Relaxed structures: ScAlO3

In ScAlO3, every Sc atom was replaced by In, La, Lu or Bi. Each began in the structure of ScAlO3, and the atoms and the lattice relaxed within its symmetry.

ScAlO3 (R-3c), unstable to distortion according to a learned potential, relaxed in revPBE+D3(BJ) (our DFT code):
{"group": "R-3c", "cell": {"a": 5.128, "c": 12.462}, "sites": [["Al", "6b", 0, 0, 0], ["O", "18e", 0, 0.3953, 0.75], ["Sc", "6a", 0, 0, 0.25]]}

ScAlO3 (R-3c), unstable to distortion according to a learned potential, relaxed in r2SCAN+D3(BJ) (our DFT code):
{"group": "R-3c", "cell": {"a": 5.104, "c": 12.392}, "sites": [["Al", "6b", 0, 0, 0], ["O", "18e", 0, 0.3969, 0.75], ["Sc", "6a", 0, 0, 0.25]]}

InAlO3 (R-3c), unstable to distortion according to a learned potential, relaxed in revPBE+D3(BJ) (our DFT code):
{"group": "R-3c", "cell": {"a": 5.199, "c": 12.89}, "sites": [["Al", "6b", 0, 0, 0], ["In", "6a", 0, 0, 0.25], ["O", "18e", 0, 0.4001, 0.75]]}

LaAlO3 (R-3c), relaxed in revPBE+D3(BJ) (our DFT code):
{"group": "R-3c", "cell": {"a": 5.37, "c": 13.091}, "sites": [["Al", "6b", 0, 0, 0], ["La", "6a", 0, 0, 0.25], ["O", "18e", 0, 0.4636, 0.75]]}

LuAlO3 (R-3c), unstable to distortion according to a learned potential, relaxed in r2SCAN (our DFT code):
{"group": "R-3c", "cell": {"a": 5.225, "c": 12.522}, "sites": [["Al", "6b", 0, 0, 0], ["Lu", "6a", 0, 0, 0.25], ["O", "18e", 0, 0.4168, 0.75]]}

LuAlO3 (R-3c), unstable to distortion according to a learned potential, relaxed in revPBE+D3(BJ) (our DFT code):
{"group": "R-3c", "cell": {"a": 5.244, "c": 12.554}, "sites": [["Al", "6b", 0, 0, 0], ["Lu", "6a", 0, 0, 0.25], ["O", "18e", 0, 0.4164, 0.75]]}

BiAlO3 (R-3c), unstable to distortion according to a learned potential, relaxed in r2SCAN (our DFT code):
{"group": "R-3c", "cell": {"a": 5.361, "c": 12.956}, "sites": [["Al", "6b", 0, 0, 0], ["Bi", "6a", 0, 0, 0.25], ["O", "18e", 0, 0.4424, 0.75]]}

BiAlO3 (R-3c), unstable to distortion according to a learned potential, relaxed in revPBE+D3(BJ) (our DFT code):
{"group": "R-3c", "cell": {"a": 5.372, "c": 12.957}, "sites": [["Al", "6b", 0, 0, 0], ["Bi", "6a", 0, 0, 0.25], ["O", "18e", 0, 0.4429, 0.75]]}

BiAlO3 (R-3c), unstable to distortion according to a learned potential, relaxed in r2SCAN+D3(BJ) (our DFT code):
{"group": "R-3c", "cell": {"a": 5.343, "c": 12.909}, "sites": [["Al", "6b", 0, 0, 0], ["Bi", "6a", 0, 0, 0.25], ["O", "18e", 0, 0.4433, 0.75]]}

LuAlO3 (R-3c), held on the lattice of ScAlO3, relaxed in r2SCAN (our DFT code):
{"group": "R-3c", "cell": {"a": 5.118, "c": 12.452}, "sites": [["Al", "6b", 0, 0, 0], ["Lu", "6a", 0, 0, 0.25], ["O", "18e", 0, 0.4206, 0.75]]}

LuAlO3 (R-3c), held on the lattice of ScAlO3, relaxed in PBEsol (VASP):
{"group": "R-3c", "cell": {"a": 5.123, "c": 12.431}, "sites": [["Al", "6b", 0, 0, 0], ["Lu", "6a", 0, 0, 0.25], ["O", "18e", 0, 0.4204, 0.75]]}

LuAlO3 (R-3c), held on the lattice of ScAlO3, relaxed in revPBE+D3(BJ) (our DFT code):
{"group": "R-3c", "cell": {"a": 5.128, "c": 12.462}, "sites": [["Al", "6b", 0, 0, 0], ["Lu", "6a", 0, 0, 0.25], ["O", "18e", 0, 0.4205, 0.75]]}
